Relaxed structures: TiS2

Shear strain was applied to TiS2 between [110] and [001]. The strain is the decrease of the right angle between them, in hundredths of a radian. Only the atoms relaxed in the strained cells.

TiS2 (Fd-3m), relaxed in BEEF-vdW (VASP):
{"group": "Fd-3m", "origin": 2, "cell": {"a": 9.848}, "sites": [["S", "32e", 0.0025, 0.0025, 0.2475], ["Ti", "16c", 0, 0, 0]]}

TiS2 (Fd-3m), +2.25% shear strain between [110] and [001], relaxed in PBEsol (our DFT code):
{"group": "C2/m", "cell": {"a": 11.656, "b": 6.802, "c": 6.802, "beta": 124.4}, "sites": [["S", "4i", 0.2493, 0.5, 0.7504], ["S", "4i", 0.2494, 0, 0.7484], ["S", "8j", 0, 0.2501, 0.7497], ["Ti", "2a", 0, 0, 0], ["Ti", "2c", 0, 0, 0.5], ["Ti", "4f", 0.25, 0.25, 0.5]]}

TiS2 (Fd-3m), +2.25% shear strain between [110] and [001], relaxed in LDA (VASP):
{"group": "C2/m", "cell": {"a": 11.519, "b": 6.722, "c": 6.722, "beta": 124.4}, "sites": [["S", "4i", 0.248, 0.5, 0.7516], ["S", "4i", 0.2494, 0.5, 0.248], ["S", "8j", 0.0012, 0.2525, 0.7509], ["Ti", "2a", 0, 0, 0], ["Ti", "2c", 0, 0, 0.5], ["Ti", "4f", 0.25, 0.25, 0.5]]}

TiS2 (Fd-3m), +2.25% shear strain between [110] and [001], relaxed in r2SCAN (our DFT code):
{"group": "C2/m", "cell": {"a": 11.89, "b": 6.938, "c": 6.939, "beta": 124.4}, "sites": [["S", "4i", 0.2467, 0, 0.7403], ["S", "4i", 0.248, 0, 0.2524], ["S", "8j", 0.0027, 0.2446, 0.253], ["Ti", "2a", 0, 0, 0], ["Ti", "2c", 0, 0, 0.5], ["Ti", "4f", 0.25, 0.25, 0.5]]}

TiS2 (Fd-3m), +4.5% shear strain between [110] and [001], relaxed in PBEsol (our DFT code):
{"group": "C2/m", "cell": {"a": 11.531, "b": 6.802, "c": 6.803, "beta": 123.54}, "sites": [["S", "4i", 0.2485, 0.5, 0.7507], ["S", "4i", 0.2487, 0, 0.7467], ["S", "8j", 0, 0.25, 0.2507], ["Ti", "2a", 0, 0, 0], ["Ti", "2c", 0, 0, 0.5], ["Ti", "4f", 0.25, 0.25, 0.5]]}

TiS2 (Fd-3m), +4.5% shear strain between [110] and [001], relaxed in LDA (VASP):
{"group": "C2/m", "cell": {"a": 11.396, "b": 6.722, "c": 6.724, "beta": 123.54}, "sites": [["S", "4i", 0.2473, 0.5, 0.752], ["S", "4i", 0.25, 0, 0.7503], ["S", "8j", 0.0012, 0.2525, 0.7506], ["Ti", "2a", 0, 0, 0], ["Ti", "2c", 0, 0, 0.5], ["Ti", "4f", 0.25, 0.25, 0.5]]}

TiS2 (Fd-3m), +4.5% shear strain between [110] and [001], relaxed in r2SCAN (our DFT code):
{"group": "C2/m", "cell": {"a": 11.763, "b": 6.938, "c": 6.94, "beta": 123.54}, "sites": [["S", "4i", 0.246, 0, 0.7387], ["S", "4i", 0.2487, 0, 0.252], ["S", "8j", 0.0027, 0.2446, 0.2534], ["Ti", "2a", 0, 0, 0], ["Ti", "2c", 0, 0, 0.5], ["Ti", "4f", 0.25, 0.25, 0.5]]}

TiS2 (Fd-3m), +6.75% shear strain between [110] and [001], relaxed in PBEsol (our DFT code):
{"group": "C2/m", "cell": {"a": 11.407, "b": 6.802, "c": 6.806, "beta": 122.67}, "sites": [["S", "4i", 0.2478, 0.5, 0.751], ["S", "4i", 0.2481, 0, 0.745], ["S", "8j", 0.0001, 0.25, 0.2511], ["Ti", "2a", 0, 0, 0], ["Ti", "2c", 0, 0, 0.5], ["Ti", "4f", 0.25, 0.25, 0.5]]}

TiS2 (Fd-3m), +6.75% shear strain between [110] and [001], relaxed in LDA (VASP):
{"group": "C2/m", "cell": {"a": 11.273, "b": 6.722, "c": 6.726, "beta": 122.67}, "sites": [["S", "4i", 0.2465, 0.5, 0.7524], ["S", "4i", 0.2494, 0, 0.7487], ["S", "8j", 0.0011, 0.2525, 0.7503], ["Ti", "2a", 0, 0, 0], ["Ti", "2c", 0, 0, 0.5], ["Ti", "4f", 0.25, 0.25, 0.5]]}

TiS2 (Fd-3m), +6.75% shear strain between [110] and [001], relaxed in BEEF-vdW (VASP):
{"group": "C2/m", "cell": {"a": 11.679, "b": 6.964, "c": 6.968, "beta": 122.67}, "sites": [["S", "4i", 0.2456, 0, 0.7376], ["S", "4i", 0.2496, 0, 0.2516], ["S", "8j", 0.0027, 0.2449, 0.2537], ["Ti", "2a", 0, 0, 0], ["Ti", "2c", 0, 0, 0.5], ["Ti", "4f", 0.25, 0.25, 0.5]]}

TiS2 (Fd-3m), +6.75% shear strain between [110] and [001], relaxed in r2SCAN (our DFT code):
{"group": "C2/m", "cell": {"a": 11.636, "b": 6.938, "c": 6.942, "beta": 122.67}, "sites": [["S", "4i", 0.2454, 0, 0.7371], ["S", "4i", 0.2495, 0, 0.2517], ["S", "8j", 0.0028, 0.2446, 0.2538], ["Ti", "2a", 0, 0, 0], ["Ti", "2c", 0, 0, 0.5], ["Ti", "4f", 0.25, 0.25, 0.5]]}

TiS2 (Fd-3m), +6.75% shear strain between [110] and [001], relaxed in r2SCANh (VASP):
{"group": "C2/m", "cell": {"a": 11.622, "b": 6.93, "c": 6.934, "beta": 122.67}, "sites": [["S", "4i", 0.2455, 0, 0.7369], ["S", "4i", 0.2494, 0, 0.2521], ["S", "8j", 0.0027, 0.2444, 0.2538], ["Ti", "2a", 0, 0, 0], ["Ti", "2c", 0, 0, 0.5], ["Ti", "4f", 0.25, 0.25, 0.5]]}
